Orthorhombic Na4SeS from first principles

This crystal was built from Na2S (Fm-3m) by making a 2 + 2 superlattice of S and Se (110) planes.

VASP relaxed the cell in PBEsol, with PBE PAW potentials (Na_pv, S, Se), a 370 eV cutoff, Gaussian smearing of 0.02 eV. That geometry also served for the hybrid HSE06 (VASP). A copy was also relaxed with the machine-learned potential PET-MAD-S 1.6+D3(BJ).

Computing times, on virtual CPUs of a shared Intel Xeon server
Method | k-points | One run
PBEsol (VASP) | 5×4×3 | not given
r2SCAN+D3(BJ) (GPAW) | 5×4×3 | 4.5 min on 2 CPUs
HSE06 (VASP) | 3×2×2 | not given
PET-MAD-S 1.6+D3(BJ) | n/a | under 1 s on 1 CPU
One run is the wall time to compute the 12-atom cell from scratch, at fixed geometry with those k-points, plus any analysis of its bands, orbitals and charges, which differs between methods.

The formation energy's elemental references include the S8 molecule. For the thermal conductivity, force constants were fitted to randomly displaced supercells, with k-meshes of their own, for the phonons' Boltzmann equation with three-phonon, four-phonon and isotope scattering. The crystal is perfect, ordered and at its 0 K volume, and conduction by electrons is left out. With PBEsol, half of 51 measured crystals came within a fifth and nine in ten within a factor of 1.7, not counting the softest and most anharmonic, for which no value is given. Heat that tunnels between modes is added, by Wigner's formula. A random alloy can conduct several times less than an ordered one. A learned potential lacks long-range dipole forces, and is typically 10 to 25% from DFT.

The crystal is orthorhombic, Pmmn (No. 59, origin choice 1), with a = 4.689 Å, b = 6.629 Å, c = 9.361 Å. Its sites are Na 4e (0, 0.245, 0.131), 4e (0, 0.255, 0.619); Se 2a (0, 0, 0.872); S 2a (0, 0, 0.378).

Property | PBEsol | HSE06 | PET-MAD-S 1.6+D3(BJ)
Band gap (eV) | 2.10 | 3.16 | n/a
Formation energy (eV/atom) | −1.050 | n/a | −1.324
Volume per atom (Å³) | 24.25 | n/a | 23.68
Mean lattice thermal conductivity at 300 K (W/(m K)) | 2.91 | n/a | 4.10

In PBEsol the gap is nearly direct in this ordered cell; the valence edge is mainly Se p; the conduction edge is mainly Na s, Se s and S s.

At 0 K, PBEsol finds no imaginary vibration at the zone centre.